Relaxed structures: Ag5Sn

The outermost plane of Ag on both faces of a (010) film of Ag5Sn was replaced by Cu, In or Au. The film has 12 atoms in its cell. They relaxed, at the in-plane lattice that an earlier step gave it.

A (010) film of Ag5Sn, about 9 Å thick ({110} on the underlying cubic axes), relaxed in PBEsol:
12
Lattice="5.0521 0 0 -1.6908 4.7745 0 0 0 20.3354" pbc="T T F"
Ag 0 0 6.652
Ag 1.681 2.387 6.692
Sn 2.526 0 7.807
Ag -0.845 2.387 7.984
Ag 0 0 9.492
Ag 1.681 2.387 9.563
Ag 2.526 0 10.772
Ag -0.845 2.387 10.844
Ag 0 0 12.352
Sn 1.681 2.387 12.528
Ag 2.526 0 13.643
Ag -0.845 2.387 13.683

A (010) film of Ag5Sn, about 9 Å thick ({110} on the underlying cubic axes), relaxed in r2SCAN:
12
Lattice="5.0521 0 0 -1.6908 4.7745 0 0 0 20.3354" pbc="T T F"
Ag 0 0 6.559
Ag 1.681 2.387 6.591
Sn 2.526 0 7.741
Ag -0.845 2.387 7.946
Ag 0 0 9.469
Ag 1.681 2.387 9.541
Ag 2.526 0 10.794
Ag -0.845 2.387 10.867
Ag 0 0 12.389
Sn 1.681 2.387 12.594
Ag 2.526 0 13.745
Ag -0.845 2.387 13.776

A (010) film of Ag5Sn, about 9 Å thick ({110} on the underlying cubic axes), with Cu for the outermost Ag, relaxed in PBEsol:
12
Lattice="5.0521 0 0 -1.6908 4.7745 0 0 0 20.0308" pbc="T T F"
Cu 0 0 6.817
Cu 1.681 2.387 6.93
Sn 2.526 0 7.453
Ag -0.845 2.387 7.778
Ag 0 0 9.372
Ag 1.681 2.387 9.509
Ag 2.526 0 10.522
Ag -0.845 2.387 10.658
Ag 0 0 12.253
Sn 1.681 2.387 12.578
Cu 2.526 0 13.101
Cu -0.845 2.387 13.214

A (010) film of Ag5Sn, about 9 Å thick ({110} on the underlying cubic axes), with Cu for the outermost Ag, relaxed in r2SCAN:
12
Lattice="5.0521 0 0 -1.6908 4.7745 0 0 0 20.0308" pbc="T T F"
Cu 0 0 6.757
Cu 1.681 2.387 6.885
Sn 2.526 0 7.28
Ag -0.845 2.387 7.759
Ag 0 0 9.344
Ag 1.681 2.387 9.494
Ag 2.526 0 10.537
Ag -0.845 2.387 10.687
Ag 0 0 12.272
Sn 1.681 2.387 12.751
Cu 2.526 0 13.146
Cu -0.845 2.387 13.274

A (010) film of Ag5Sn, about 9 Å thick ({110} on the underlying cubic axes), with In for the outermost Ag, relaxed in PBEsol:
12
Lattice="5.0521 0 0 -1.6908 4.7745 0 0 0 20.0308" pbc="T T F"
In 1.681 2.387 5.996
In 0 0 6.053
Ag -0.845 2.387 7.758
Sn 2.526 0 7.918
Ag 1.681 2.387 9.216
Ag 0 0 9.308
Ag -0.845 2.387 10.722
Ag 2.526 0 10.815
Sn 1.681 2.387 12.113
Ag 0 0 12.273
In 2.526 0 14.035
In -0.845 2.387 13.978

A (010) film of Ag5Sn, about 9 Å thick ({110} on the underlying cubic axes), with In for the outermost Ag, relaxed in r2SCAN:
12
Lattice="5.0521 0 0 -1.6908 4.7745 0 0 0 20.0308" pbc="T T F"
In 0 0 5.821
In 1.681 2.387 5.889
Ag -0.845 2.387 7.707
Sn 2.526 0 7.817
Ag 1.681 2.387 9.243
Ag 0 0 9.272
Ag 2.526 0 10.788
Ag -0.845 2.387 10.759
Sn 1.681 2.387 12.214
Ag 0 0 12.323
In 2.526 0 14.142
In -0.845 2.387 14.21

A (010) film of Ag5Sn, about 9 Å thick ({110} on the underlying cubic axes), with Au for the outermost Ag, relaxed in PBEsol:
12
Lattice="5.0521 0 0 -1.6908 4.7745 0 0 0 20.0308" pbc="T T F"
Au 0 0 6.518
Au 1.681 2.387 6.543
Sn 2.526 0 7.567
Ag -0.845 2.387 7.833
Ag 0 0 9.368
Ag 1.681 2.387 9.446
Ag 2.526 0 10.585
Ag -0.845 2.387 10.663
Ag 0 0 12.198
Sn 1.681 2.387 12.464
Au 2.526 0 13.488
Au -0.845 2.387 13.513

A (010) film of Ag5Sn, about 9 Å thick ({110} on the underlying cubic axes), with Au for the outermost Ag, relaxed in r2SCAN:
12
Lattice="5.0521 0 0 -1.6908 4.7745 0 0 0 20.0308" pbc="T T F"
Au 0 0 6.419
Au 1.681 2.387 6.435
Sn 2.526 0 7.459
Ag -0.845 2.387 7.814
Ag 0 0 9.341
Ag 1.681 2.387 9.424
Ag 2.526 0 10.607
Ag -0.845 2.387 10.69
Ag 0 0 12.217
Sn 1.681 2.387 12.572
Au 2.526 0 13.596
Au -0.845 2.387 13.612
